Tetragonal CaAgNiP2 from first principles

This crystal was built from BaAgNiP2 (I-4m2; itself made from BaNi2As2 by substitution) by replacing Ba by Ca.

We optimised the atoms and lattice with plane-wave PBEsol in VASP, keeping the symmetry.

Computing times, on virtual CPUs of a shared server
Method | k-points | One run
PBEsol (VASP) | 10×10×10 | 97 s on 1 CPU
One run is the wall time to compute the 5-atom cell from scratch, at fixed geometry with those k-points, plus any analysis of its bands, orbitals and charges, which differs between methods.

The density of states is a broadened average over interpolated bands, and can be 20% or more from the value at the Fermi level itself. The properties listed below are for a state with no moment on Ni. The formation energy's elemental references include orthorhombic P.

Tetragonal, I-4m2 (No. 119), with a = 4.034 Å, c = 9.803 Å
P 4e (0, 0, 0.387)
Ni 2c (0, 1/2, 1/4)
Ag 2d (1/2, 0, 1/4)
Ca 2a (0, 0, 0)

Method | Formation energy (eV/atom) | Volume per atom (Å³) | Density of states at E_F (states/eV per atom)
PBEsol | −0.589 | 15.95 | 0.26

It has no band gap in PBEsol, and the states at the Fermi level are mainly Ni d and P p. The machine-learned potential SevenNet-0 has no result, as it relaxes the parent to another structure.